Relaxed structures: HgGa2Se2

In HgGa2Se2, a fraction x of the Ga atoms was replaced by Al. Every composition used one cell of 10 atoms with 4 of these sites, and the atoms and the lattice relaxed.

HgGa2Se2 (C2/m), relaxed in r2SCAN (our DFT code):
{"group": "C2/m", "cell": {"a": 6.523, "b": 3.767, "c": 11.462, "beta": 100.86}, "sites": [["Ga", "4i", 0.0356, 0.5, 0.608], ["Hg", "2a", 0, 0, 0], ["Se", "4i", 0.2363, 0, 0.7108]]}

Hg2AlGa3Se4 (Cm), relaxed in PBEsol (our DFT code):
{"group": "Cm", "cell": {"a": 22.008, "b": 3.734, "c": 6.473, "beta": 95.03}, "sites": [["Al", "2a", 0.1913, 0, 0.7293], ["Ga", "2a", 0.197, 0.5, 0.2368], ["Ga", "2a", 0.3043, 0, 0.7639], ["Ga", "2a", 0.3079, 0.5, 0.2679], ["Hg", "2a", 0.4979, 0.5, 0.9625], ["Hg", "2a", 0.4996, 0, 0.5419], ["Se", "2a", 0.1405, 0, 0.3805], ["Se", "2a", 0.1412, 0.5, 0.8865], ["Se", "2a", 0.3601, 0, 0.1134], ["Se", "2a", 0.3602, 0.5, 0.6172]]}

Hg2AlGa3Se4 (Cm), relaxed in r2SCAN (our DFT code):
{"group": "Cm", "cell": {"a": 22.724, "b": 3.764, "c": 6.52, "beta": 95.49}, "sites": [["Al", "2a", 0.1925, 0, 0.7289], ["Ga", "2a", 0.1986, 0.5, 0.2352], ["Ga", "2a", 0.3023, 0, 0.7654], ["Ga", "2a", 0.3064, 0.5, 0.2705], ["Hg", "2a", 0.4985, 0.5, 0.9959], ["Hg", "2a", 0.4997, 0, 0.504], ["Se", "2a", 0.1451, 0, 0.3791], ["Se", "2a", 0.1453, 0.5, 0.884], ["Se", "2a", 0.3556, 0, 0.1164], ["Se", "2a", 0.3559, 0.5, 0.6206]]}

Hg2AlGa3Se4 (Cm), relaxed in LDA (CP2K):
{"group": "Cm", "cell": {"a": 21.2, "b": 3.713, "c": 6.422, "beta": 93.81}, "sites": [["Al", "2a", 0.1897, 0, 0.7328], ["Ga", "2a", 0.1953, 0.5, 0.2415], ["Ga", "2a", 0.3056, 0, 0.759], ["Ga", "2a", 0.3092, 0.5, 0.2622], ["Hg", "2a", 0.0009, 0.5, 0.5542], ["Hg", "2a", 0.4974, 0.5, 0.9552], ["Se", "2a", 0.1367, 0, 0.3884], ["Se", "2a", 0.1385, 0.5, 0.8941], ["Se", "2a", 0.3632, 0.5, 0.608], ["Se", "2a", 0.3634, 0, 0.1046]]}

HgAlGaSe2 (C2/m), relaxed in r2SCAN (our DFT code):
{"group": "C2/m", "cell": {"a": 22.835, "b": 3.763, "c": 6.523, "beta": 95.51}, "sites": [["Al", "4i", 0.1904, 0, 0.7268], ["Ga", "4i", 0.2, 0.5, 0.2385], ["Hg", "2a", 0, 0, 0], ["Hg", "2d", 0, 0.5, 0.5], ["Se", "4i", 0.1445, 0, 0.3775], ["Se", "4i", 0.1453, 0.5, 0.886]]}

HgAlGaSe2 (C2/m), relaxed in PBE0+SOC (our DFT code) (doubtful: it relaxed to a cell whose proportions differ from the given one's by over 8%):
{"group": "C2/m", "cell": {"a": 24.238, "b": 3.761, "c": 6.53, "beta": 95.39}, "sites": [["Al", "4i", 0.1941, 0, 0.7275], ["Ga", "4i", 0.2023, 0.5, 0.2388], ["Hg", "2a", 0, 0, 0], ["Hg", "2d", 0, 0.5, 0.5], ["Se", "4i", 0.1503, 0, 0.3791], ["Se", "4i", 0.1512, 0.5, 0.8865]]}

HgAlGaSe2 (C2/m), relaxed in LDA (CP2K):
{"group": "C2/m", "cell": {"a": 21.378, "b": 3.697, "c": 6.401, "beta": 95.72}, "sites": [["Al", "4i", 0.1879, 0, 0.7256], ["Ga", "4i", 0.1964, 0.5, 0.2381], ["Hg", "2a", 0, 0, 0], ["Hg", "2d", 0, 0.5, 0.5], ["Se", "4i", 0.1363, 0, 0.3755], ["Se", "4i", 0.1378, 0.5, 0.8836]]}

Hg2Al3GaSe4 (Cm), relaxed in PBEsol (our DFT code) (doubtful):
{"group": "Cm", "cell": {"a": 22.284, "b": 3.719, "c": 6.439, "beta": 95.56}, "sites": [["Al", "2a", 0.1921, 0, 0.7276], ["Al", "2a", 0.1943, 0.5, 0.2345], ["Al", "2a", 0.3099, 0.5, 0.2725], ["Ga", "2a", 0.3044, 0, 0.7648], ["Hg", "2a", 0.4976, 0, 0.505], ["Hg", "2a", 0.4996, 0.5, 0.9951], ["Se", "2a", 0.1394, 0, 0.3785], ["Se", "2a", 0.1412, 0.5, 0.8812], ["Se", "2a", 0.3605, 0, 0.1172], ["Se", "2a", 0.3611, 0.5, 0.6236]]}

Hg2Al3GaSe4 (Cm), relaxed in r2SCAN (our DFT code):
{"group": "Cm", "cell": {"a": 22.952, "b": 3.758, "c": 6.508, "beta": 95.44}, "sites": [["Al", "2a", 0.1917, 0, 0.7287], ["Al", "2a", 0.3039, 0, 0.7658], ["Al", "2a", 0.3068, 0.5, 0.271], ["Ga", "2a", 0.1977, 0.5, 0.235], ["Hg", "2a", 0.0003, 0, 0.0009], ["Hg", "2a", 0.0016, 0.5, 0.4993], ["Se", "2a", 0.144, 0, 0.3784], ["Se", "2a", 0.144, 0.5, 0.884], ["Se", "2a", 0.3545, 0, 0.1171], ["Se", "2a", 0.3555, 0.5, 0.6197]]}

Hg2Al3GaSe4 (Cm), relaxed in LDA (CP2K):
{"group": "Cm", "cell": {"a": 21.521, "b": 3.696, "c": 6.401, "beta": 95.04}, "sites": [["Al", "2a", 0.1906, 0, 0.7281], ["Al", "2a", 0.1929, 0.5, 0.2361], ["Al", "2a", 0.3112, 0.5, 0.2674], ["Ga", "2a", 0.3053, 0, 0.7634], ["Hg", "2a", 0, 0, "23/24"], ["Hg", "2a", 0.498, 0, 0.5512], ["Se", "2a", 0.1362, 0, 0.381], ["Se", "2a", 0.1388, 0.5, 0.8843], ["Se", "2a", 0.363, 0.5, 0.6175], ["Se", "2a", 0.3639, 0, 0.1128]]}

HgAl2Se2 (C2/m), relaxed in PBEsol (our DFT code):
{"group": "C2/m", "cell": {"a": 6.424, "b": 3.71, "c": 11.395, "beta": 100.79}, "sites": [["Al", "4i", 0.0381, 0.5, 0.6148], ["Hg", "2a", 0, 0, 0], ["Se", "4i", 0.2399, 0, 0.7206]]}

HgAl2Se2 (C2/m), relaxed in r2SCAN (our DFT code):
{"group": "C2/m", "cell": {"a": 6.501, "b": 3.754, "c": 11.695, "beta": 100.64}, "sites": [["Al", "4i", 0.0371, 0.5, 0.6119], ["Hg", "2a", 0, 0, 0], ["Se", "4i", 0.2368, 0, 0.7114]]}

HgAl2Se2 (C2/m), relaxed in PBE0+SOC (our DFT code):
{"group": "C2/m", "cell": {"a": 6.499, "b": 3.747, "c": 12.387, "beta": 100.15}, "sites": [["Al", "4i", 0.0356, 0.5, 0.6054], ["Hg", "2a", 0, 0, 0], ["Se", "4i", 0.234, 0, 0.6994]]}

HgAl2Se2 (C2/m), relaxed in LDA (CP2K):
{"group": "C2/m", "cell": {"a": 6.374, "b": 3.68, "c": 10.998, "beta": 101.06}, "sites": [["Al", "4i", 0.039, 0.5, 0.6178], ["Hg", "2a", 0, 0, 0], ["Se", "4i", 0.2417, 0, 0.7269]]}
